Relaxed structures: KO3Cl

In KO3Cl, one Cl atom in 8 was replaced by F, Se or Te. All runs used one cell of 40 atoms, in which the atoms and the lattice relaxed.

KO3Cl (P21/m), relaxed in r2SCAN+D3(BJ)-ATM:
{"group": "P2_1/m", "cell": {"a": 4.626, "b": 5.538, "c": 6.8, "beta": 107.41}, "sites": [["Cl", "2e", 0.0551, 0.75, 0.1729], ["K", "2e", 0.35, 0.75, 0.7114], ["O", "2e", 0.282, 0.25, 0.8801], ["O", "4f", 0.1639, 0.5339, 0.305]]}

F substituting for Cl in KO3Cl (P21/m), 1 in 8, relaxed in r2SCAN:
40
Lattice="-2.2827 5.5509 -6.6037 2.2827 5.5509 6.6037 7.0267 0 -6.6692" pbc="T T T"
O 4.749 5.675 -11.337
O 2.313 5.339 -8.758
K 4.65 6.939 -8.802
Cl 2.167 4.186 -7.826
O 5.377 4.236 -7.471
O 3.561 6.939 -6.077
O 1.178 6.939 -6.013
O 3.9 1.388 -5.87
F 7.004 1.388 -5.534
Cl 7.113 6.939 -5.446
Cl 2.391 6.939 -5.229
K 4.674 4.042 -4.773
K 4.674 9.835 -4.773
O 7.032 2.651 -4.733
K -0.008 4.173 -4.696
O 2.243 2.585 -4.635
O 6.886 5.741 -4.587
O 6.886 8.136 -4.587
O 2.41 5.754 -4.385
O 2.41 8.123 -4.385
O 4.596 2.987 -2.154
K 2.301 1.388 -1.956
O 0.022 2.984 -1.972
O 0.042 5.378 -2.048
O 4.721 5.371 -2.016
O 0.042 8.499 -2.048
O 4.721 8.506 -2.016
K 7.007 6.939 -1.918
K 2.364 6.939 -1.77
Cl 4.449 4.14 -1.222
Cl -0.199 4.211 -1.15
Cl -0.199 9.667 -1.15
O 7.66 4.09 -0.868
O 3.009 4.202 -0.827
O 3.009 9.676 -0.827
O 1.534 6.939 0.865
Cl 4.74 6.939 1.105
K 2.275 4.153 1.907
O 4.525 5.742 1.968
O 2.305 5.342 4.631

F substituting for Cl in KO3Cl (P21/m), 1 in 8, relaxed in PBEsol:
40
Lattice="-2.3669 5.585 -6.7535 2.3669 5.585 6.7535 6.9125 0 -6.6916" pbc="T T T"
O 4.619 5.714 -11.403
O 2.158 5.362 -8.904
K 4.496 6.981 -8.901
Cl 2.025 4.205 -7.959
O 5.237 4.239 -7.488
O 3.481 6.981 -6.195
O 1.09 6.981 -6.087
O 3.828 1.396 -5.952
F 6.982 1.396 -5.434
Cl 7.034 6.981 -5.439
Cl 2.323 6.981 -5.322
K 4.637 4.036 -4.773
K -0.049 4.193 -4.76
K 4.637 9.927 -4.773
O 2.199 2.599 -4.658
O 6.985 2.663 -4.65
O 6.83 5.778 -4.567
O 6.83 8.185 -4.567
O 2.358 5.792 -4.47
O 2.358 8.171 -4.47
O 4.525 3.016 -2.15
O -0.017 5.398 -2.097
O -0.017 8.565 -2.097
K 2.263 1.396 -1.956
O -0.03 2.991 -2.034
O 4.635 5.412 -2.012
O 4.635 8.55 -2.012
K 6.916 6.981 -1.889
K 2.289 6.981 -1.824
Cl -0.23 4.219 -1.193
Cl 4.392 4.173 -1.205
Cl -0.23 9.744 -1.193
O 2.957 4.221 -0.77
O 2.957 9.742 -0.77
O 7.604 4.138 -0.734
O 1.565 6.981 0.848
Cl 4.757 6.981 1.219
K 2.318 4.184 1.994
O 4.566 5.779 2.095
O 2.337 5.386 4.72

F substituting for Cl in KO3Cl (P21/m), 1 in 8, relaxed in r2SCAN+D3(BJ)-ATM:
40
Lattice="-2.2366 5.515 -6.5126 2.2366 5.515 6.5126 7.0195 0 -6.6238" pbc="T T T"
O 4.766 5.631 -11.268
O 2.353 5.315 -8.665
K 4.671 6.894 -8.735
Cl 2.202 4.165 -7.732
O 5.377 4.227 -7.418
O 3.575 6.894 -6.007
O 1.191 6.894 -5.948
O 3.913 1.379 -5.805
F 6.974 1.379 -5.556
Cl 7.093 6.894 -5.415
Cl 2.403 6.894 -5.163
O 7.003 2.641 -4.755
K 4.658 4.026 -4.746
K 4.658 9.761 -4.746
O 2.242 2.575 -4.593
K 0.009 4.152 -4.644
O 6.86 5.697 -4.558
O 6.86 8.091 -4.558
O 2.418 5.71 -4.32
O 2.418 8.078 -4.32
O 4.589 2.958 -2.153
O 4.721 5.339 -2.007
O 0.062 5.357 -2.028
O 0.062 8.431 -2.028
O 4.721 8.448 -2.007
K 2.292 1.379 -1.947
O 0.038 2.965 -1.937
K 6.992 6.894 -1.913
K 2.376 6.894 -1.739
Cl 4.439 4.107 -1.219
Cl -0.188 4.197 -1.126
Cl -0.188 9.591 -1.126
O 7.613 4.045 -0.905
O 2.995 4.172 -0.838
O 2.995 9.616 -0.838
O 1.525 6.894 0.864
Cl 4.703 6.894 1.06
K 2.246 4.12 1.868
O 4.479 5.697 1.92
O 2.275 5.307 4.576

Se substituting for Cl in KO3Cl (P21/m), 1 in 8, spin-polarized, relaxed in r2SCAN:
40
Lattice="-2.2056 5.6164 -6.5535 2.2056 5.6164 6.5535 7.0941 0 -6.7191" pbc="T T T"
O 4.799 5.665 -11.126
O 2.487 5.401 -8.621
K 4.775 7.02 -8.547
Cl 2.293 4.187 -7.779
O 5.512 4.225 -7.468
O 4.059 1.404 -5.914
O -0.467 7.02 -5.879
O 4.011 7.02 -5.853
Cl 7.238 7.02 -5.606
Se 7.273 1.404 -5.484
Cl 2.563 7.02 -5.484
K 4.716 4.256 -4.754
K 4.716 9.785 -4.754
O 2.412 2.601 -4.652
K 0.087 4.168 -4.694
O 7.023 5.824 -4.743
O 7.023 8.217 -4.743
O 7.004 2.76 -4.572
O 2.346 5.823 -4.622
O 2.346 8.218 -4.622
O 4.693 3.023 -2.068
O 4.728 5.418 -2.11
K 6.995 7.02 -2.099
O 4.728 8.623 -2.11
K 2.377 1.404 -1.984
O 0.054 3.01 -2.004
O 0.054 5.408 -2.036
K 2.361 7.02 -1.963
O 0.054 8.633 -2.036
Cl -0.148 4.222 -1.155
Cl 4.498 4.237 -1.226
Cl -0.148 9.819 -1.155
O 7.718 4.2 -0.914
O 3.058 4.27 -0.842
O 3.058 9.771 -0.842
O 1.587 7.02 0.734
Cl 4.826 7.02 1.036
K 2.293 4.257 1.859
O 4.617 5.824 1.901
O 2.26 5.414 4.549

Se substituting for Cl in KO3Cl (P21/m), 1 in 8, spin-polarized, relaxed in PBEsol:
40
Lattice="-2.2922 5.6674 -6.7131 2.2922 5.6674 6.7131 6.9398 0 -6.7371" pbc="T T T"
O 4.617 5.722 -11.252
O 2.282 5.439 -8.756
K 4.56 7.084 -8.674
Cl 2.135 4.208 -7.911
O 5.333 4.262 -7.477
O -0.543 7.084 -6.075
O 3.997 1.417 -6.003
O 3.894 7.084 -5.96
Cl 7.124 7.084 -5.571
Se 7.143 1.417 -5.472
Cl 2.458 7.084 -5.525
K 0.04 4.204 -4.758
O 2.372 2.62 -4.689
K 4.646 4.306 -4.744
O 6.934 5.882 -4.694
O 6.934 8.286 -4.694
K 4.646 9.863 -4.744
O 2.277 5.881 -4.646
O 2.277 8.288 -4.646
O 6.909 2.779 -4.539
O -0.005 3.049 -2.065
O -0.012 5.459 -2.092
O 4.646 5.468 -2.109
O -0.012 8.71 -2.092
O 4.646 8.701 -2.109
K 2.295 1.417 -2.019
O 4.574 3.062 -2.043
K 2.287 7.084 -1.978
K 6.9 7.084 -2.044
Cl -0.182 4.264 -1.199
Cl 4.427 4.293 -1.198
Cl -0.182 9.904 -1.199
O 7.625 4.239 -0.763
O 2.998 4.355 -0.76
O 2.998 9.814 -0.76
O 1.62 7.084 0.741
Cl 4.855 7.084 1.148
K 2.332 4.297 1.955
O 4.664 5.882 2.024
O 2.288 5.452 4.648

Se substituting for Cl in KO3Cl (P21/m), 1 in 8, spin-polarized, relaxed in r2SCAN+D3(BJ)-ATM:
40
Lattice="-2.1532 5.5825 -6.4579 2.1532 5.5825 6.4579 7.0944 0 -6.6779" pbc="T T T"
O 4.83 5.623 -11.017
O 2.533 5.377 -8.529
K 4.807 6.978 -8.465
Cl 2.331 4.166 -7.686
O 5.521 4.204 -7.418
O 4.077 1.396 -5.855
O -0.42 6.978 -5.787
O 4.027 6.978 -5.801
Cl 7.223 6.978 -5.588
Se 7.261 1.396 -5.468
Cl 2.577 6.978 -5.441
K 4.709 4.229 -4.73
O 7.004 5.782 -4.727
O 7.004 8.174 -4.727
K 4.709 9.727 -4.73
O 2.416 2.592 -4.613
O 6.983 2.75 -4.559
K 0.111 4.146 -4.639
O 2.356 5.781 -4.58
O 2.356 8.175 -4.58
O 4.687 2.997 -2.071
O 4.721 5.391 -2.105
K 6.977 6.978 -2.107
O 4.721 8.565 -2.105
K 2.381 1.396 -1.97
O 0.075 2.986 -1.972
O 0.075 5.383 -2.013
O 0.075 8.573 -2.013
K 2.369 6.978 -1.949
Cl 4.485 4.208 -1.228
Cl -0.135 4.201 -1.13
Cl -0.135 9.756 -1.13
O 7.674 4.17 -0.96
O 3.041 4.239 -0.859
O 3.041 9.718 -0.859
O 1.575 6.978 0.721
Cl 4.787 6.978 0.982
K 2.264 4.228 1.819
O 4.569 5.782 1.845
O 2.228 5.388 4.486

Te substituting for Cl in KO3Cl (P21/m), 1 in 8, spin-polarized, relaxed in r2SCAN:
40
Lattice="-2.2081 5.6734 -6.604 2.2081 5.6734 6.604 7.0591 0 -6.7517" pbc="T T T"
O 4.723 5.632 -11.114
O 2.43 5.431 -8.648
K 4.717 7.092 -8.6
Cl 2.264 4.206 -7.817
O 5.485 4.276 -7.483
O 4.08 1.418 -5.994
O -0.402 7.092 -6.009
O 3.98 7.092 -5.882
Cl 7.235 7.092 -5.654
Te 7.118 1.418 -5.597
Cl 2.533 7.092 -5.506
O 7.015 5.896 -4.792
O 7.015 8.287 -4.792
O 2.449 2.615 -4.703
K 0.082 4.216 -4.712
K 4.694 4.367 -4.748
K 4.694 9.816 -4.748
O 2.321 5.895 -4.64
O 2.321 8.289 -4.64
O 6.931 2.879 -4.51
K 6.95 7.092 -2.168
O 4.718 5.472 -2.113
O 4.718 8.711 -2.113
K 2.378 1.418 -2.03
O 0.042 3.053 -2.006
O 4.638 3.079 -2.044
O 0.046 5.454 -2.048
K 2.348 7.092 -1.975
O 0.046 8.73 -2.048
Cl -0.147 4.274 -1.159
Cl 4.472 4.304 -1.213
Cl -0.147 9.91 -1.159
O 7.693 4.234 -0.879
O 3.037 4.374 -0.819
O 3.037 9.81 -0.819
O 1.62 7.092 0.726
Cl 4.852 7.092 1.035
K 2.29 4.294 1.892
O 4.657 5.895 1.901
O 2.25 5.457 4.598

Te substituting for Cl in KO3Cl (P21/m), 1 in 8, spin-polarized, relaxed in PBEsol:
40
Lattice="-2.2807 5.7447 -6.7698 2.2807 5.7447 6.7698 6.8692 0 -6.78" pbc="T T T"
O 4.503 5.716 -11.281
O 2.212 5.474 -8.796
K 4.474 7.181 -8.768
Cl 2.105 4.234 -7.959
O 5.284 4.308 -7.487
O -0.479 7.181 -6.227
O 4.016 1.436 -6.106
O 3.822 7.181 -6.012
Te 6.932 1.436 -5.616
Cl 7.084 7.181 -5.617
Cl 2.395 7.181 -5.549
K 0.018 4.282 -4.779
O 2.416 2.639 -4.748
K 4.601 4.445 -4.741
O 2.231 5.978 -4.666
O 6.892 5.98 -4.738
O 2.231 8.383 -4.666
O 6.892 8.381 -4.738
K 4.601 9.917 -4.741
O 6.784 2.901 -4.511
K 2.293 1.436 -2.069
O -0.006 3.103 -2.069
O -0.027 5.515 -2.095
O 4.612 5.547 -2.116
K 6.833 7.181 -2.12
O -0.027 8.846 -2.095
O 4.612 8.815 -2.116
O 4.493 3.143 -2.027
K 2.258 7.181 -1.987
Cl -0.172 4.322 -1.199
Cl 4.385 4.383 -1.19
Cl -0.172 10.04 -1.199
O 7.565 4.309 -0.717
O 2.968 4.484 -0.726
O 2.968 9.877 -0.726
O 1.648 7.181 0.738
Cl 4.869 7.181 1.146
K 2.299 4.335 1.991
O 4.697 5.978 2.022
O 2.274 5.514 4.701

Te substituting for Cl in KO3Cl (P21/m), 1 in 8, spin-polarized, relaxed in r2SCAN+D3(BJ)-ATM:
40
Lattice="-2.1563 5.6357 -6.5095 2.1563 5.6357 6.5095 7.059 0 -6.7104" pbc="T T T"
O 4.76 5.585 -10.997
O 2.483 5.407 -8.559
K 4.754 7.045 -8.511
Cl 2.301 4.187 -7.725
O 5.491 4.251 -7.435
O 4.091 1.409 -5.938
O -0.349 7.045 -5.907
O 4 7.045 -5.823
Te 7.113 1.409 -5.572
Cl 7.222 7.045 -5.642
Cl 2.548 7.045 -5.464
O 6.995 5.85 -4.783
O 6.995 8.24 -4.783
O 2.449 2.605 -4.663
K 0.108 4.188 -4.658
K 4.684 4.332 -4.727
K 4.684 9.757 -4.727
O 2.329 5.848 -4.6
O 2.329 8.241 -4.6
O 6.916 2.868 -4.488
K 6.925 7.045 -2.184
O 4.705 5.44 -2.106
O 4.705 8.649 -2.106
K 2.383 1.409 -2.011
O 0.06 3.024 -1.976
O 4.639 3.047 -2.049
O 0.069 5.424 -2.023
K 2.356 7.045 -1.964
O 0.069 8.665 -2.023
Cl 4.457 4.267 -1.215
Cl -0.136 4.247 -1.135
Cl -0.136 9.842 -1.135
O 7.647 4.203 -0.926
O 3.018 4.325 -0.839
O 3.018 9.764 -0.839
O 1.611 7.045 0.711
Cl 4.807 7.045 0.982
O 4.605 5.849 1.846
K 2.264 4.266 1.851
O 2.216 5.429 4.534
